Crystal record: Ta4SnC2Te (P-6m2)

This crystal was modelled from V4SnC2Se (P-6m2) by replacing V by Ta, then replacing Se by Te.

Method
We optimised the atoms and lattice with plane-wave r2SCAN in VASP, keeping the symmetry. For comparison we relaxed it with PBEsol (VASP), the machine-learned potential PET-MAD-S 1.6 and mBEEF (VASP).

Computing times, on virtual CPUs of a shared Intel Xeon server
Method | k-points | One run
r2SCAN (VASP) | 14×14×3 | not given
r2SCAN (GPAW) | 14×14×3 | 1.7 min on 8 CPUs
PBEsol (VASP) | 14×14×3 | not given
MS2 (VASP) | 14×14×3 | not given
mBEEF (VASP) | 14×14×3 | not given
PET-MAD-S 1.6 | n/a | under 1 s on 1 CPU
One run is the wall time to compute the 8-atom cell from scratch, at fixed geometry with those k-points, plus any analysis of its bands, orbitals and charges, which differs between methods.

The formation energy's elemental references include diamond-cubic C. mBEEF is a meta-GGA that was fitted to molecules, solids and adsorption together. The density of states is a broadened average over interpolated bands, and can be 20% or more from the value at the Fermi level itself.

Structure
The crystal is hexagonal (P-6m2). Its primitive cell in fractional coordinates:
a, b, c = 3.386, 3.386, 12.966 Å; α, β, γ = 90°, 90°, 120°
C 0.6667 0.3333 0.2536
C 0.6667 0.3333 0.7464
Ta 0 0 0.3326
Ta 0 0 0.6674
Ta 0.3333 0.6667 0.1719
Ta 0.3333 0.6667 0.8281
Te 0.3333 0.6667 0.5
Sn 0 0 0

Properties
Formation energy (eV/atom): r2SCAN gives −0.340, PBEsol gives −0.370, PET-MAD-S 1.6 gives −0.390, mBEEF gives −0.287
Volume per atom (Å³): r2SCAN gives 16.09, PBEsol gives 15.57, PET-MAD-S 1.6 gives 16.00, mBEEF gives 15.52
Bulk modulus (GPa): PET-MAD-S 1.6 gives 166
Density of states at E_F (states/eV per atom): r2SCAN gives 0.41, PBEsol gives 0.48, mBEEF gives 0.45

It has no band gap in r2SCAN, and the states at the Fermi level are mainly Ta d.

Stability
At 0 K, PET-MAD-S 1.6 finds no imaginary vibration in a supercell of 32 atoms.